Relaxed structures: In2GaAlO6

In In2GaAlO6, every O atom was replaced by S or Se. Each began in the structure of In2GaAlO6, and the atoms and the lattice relaxed within its symmetry.

In2GaAlO6 (P-6m2), relaxed in PBEsol (VASP):
{"group": "P-6m2", "cell": {"a": 3.293, "c": 11.985}, "sites": [["Al", "1a", 0, 0, 0], ["Ga", "1d", "1/3", "2/3", 0.5], ["In", "2i", "2/3", "1/3", 0.246], ["O", "1e", "2/3", "1/3", 0], ["O", "1f", "2/3", "1/3", 0.5], ["O", "2g", 0, 0, 0.1564], ["O", "2h", "1/3", "2/3", 0.3354]]}

In2GaAlS6 (P-6m2), unstable to distortion according to a learned potential, relaxed in PBEsol (VASP):
{"group": "P-6m2", "cell": {"a": 3.948, "c": 15.302}, "sites": [["Al", "1a", 0, 0, 0], ["Ga", "1d", "1/3", "2/3", 0.5], ["In", "2i", "2/3", "1/3", 0.2483], ["S", "1e", "2/3", "1/3", 0], ["S", "1f", "2/3", "1/3", 0.5], ["S", "2g", 0, 0, 0.1594], ["S", "2h", "1/3", "2/3", 0.3366]]}

In2GaAlSe6 (P-6m2), unstable to distortion according to a learned potential, relaxed in PBEsol (VASP):
{"group": "P-6m2", "cell": {"a": 4.173, "c": 16.137}, "sites": [["Al", "1a", 0, 0, 0], ["Ga", "1d", "1/3", "2/3", 0.5], ["In", "2i", "2/3", "1/3", 0.2486], ["Se", "1e", "2/3", "1/3", 0], ["Se", "1f", "2/3", "1/3", 0.5], ["Se", "2g", 0, 0, 0.1598], ["Se", "2h", "1/3", "2/3", 0.3362]]}
